Relaxed structures: SiSn

In SiSn, every Sn atom was replaced by Ge, Ta or Pb. Each began in the structure of SiSn, and the atoms and the lattice relaxed within its symmetry.

SiSn (I-4m2), unstable to distortion according to a learned potential, relaxed in PBEsol (GPAW):
{"group": "I-4m2", "cell": {"a": 5.299, "c": 2.99}, "sites": [["Si", "2a", 0, 0, 0], ["Sn", "2c", 0, 0.5, 0.25]]}

SiSn (I-4m2), unstable to distortion according to a learned potential, relaxed in PBE (CP2K):
{"group": "I-4m2", "cell": {"a": 5.404, "c": 3.066}, "sites": [["Si", "2a", 0, 0, 0], ["Sn", "2c", 0, 0.5, 0.25]]}

SiGe (I-4m2), unstable to distortion according to a learned potential, relaxed in PBEsol (GPAW):
{"group": "I-4m2", "cell": {"a": 4.944, "c": 2.732}, "sites": [["Ge", "2c", 0, 0.5, 0.25], ["Si", "2a", 0, 0, 0]]}

SiGe (I-4m2), unstable to distortion according to a learned potential, relaxed in PBE (CP2K):
{"group": "I-4m2", "cell": {"a": 5.006, "c": 2.78}, "sites": [["Ge", "2c", 0, 0.5, 0.25], ["Si", "2a", 0, 0, 0]]}

SiTa (I-4m2), unstable to distortion according to a learned potential, relaxed in PBEsol (GPAW):
{"group": "I-4m2", "cell": {"a": 4.839, "c": 2.816}, "sites": [["Si", "2a", 0, 0, 0], ["Ta", "2c", 0, 0.5, 0.25]]}

SiTa (I-4m2), unstable to distortion according to a learned potential, relaxed in PBE (CP2K):
{"group": "I-4m2", "cell": {"a": 4.866, "c": 2.843}, "sites": [["Si", "2a", 0, 0, 0], ["Ta", "2c", 0, 0.5, 0.25]]}

SiPb (I-4m2), unstable to distortion according to a learned potential, relaxed in PBE (CP2K):
{"group": "I-4m2", "cell": {"a": 5.621, "c": 3.19}, "sites": [["Pb", "2c", 0, 0.5, 0.25], ["Si", "2a", 0, 0, 0]]}

SiPb (I-4m2), held on the lattice of SiSn, relaxed in PBEsol (GPAW):
{"group": "I-4m2", "cell": {"a": 5.299, "c": 2.99}, "sites": [["Pb", "2c", 0, 0.5, 0.25], ["Si", "2a", 0, 0, 0]]}

SiPb (I-4m2), held on the lattice of SiSn, relaxed in r2SCAN (VASP):
{"group": "I-4m2", "cell": {"a": 5.33, "c": 3.037}, "sites": [["Pb", "2c", 0, 0.5, 0.25], ["Si", "2a", 0, 0, 0]]}

SiPb (I-4m2), held on the lattice of SiSn, relaxed in PBE (CP2K):
{"group": "I-4m2", "cell": {"a": 5.404, "c": 3.066}, "sites": [["Pb", "2c", 0, 0.5, 0.25], ["Si", "2a", 0, 0, 0]]}
